Relaxed structures: Nb2O5

The crystal structure of Nb2O5 was changed from I4/mmm to P2/m or Pmmn. The composition was held, and the atoms and the lattice relaxed within each structure's symmetry.

Nb2O5 (Pmmn), relaxed in PBE (CP2K):
{"group": "Pmmn", "origin": 2, "cell": {"a": 3.841, "b": 13.014, "c": 4.034}, "sites": [["Nb", "4e", 0.25, 0.104, 0.9254], ["O", "2a", 0.25, 0.25, 0.986], ["O", "4e", 0.25, 0.102, 0.4848], ["O", "4e", 0.25, 0.5651, 0.0056]]}
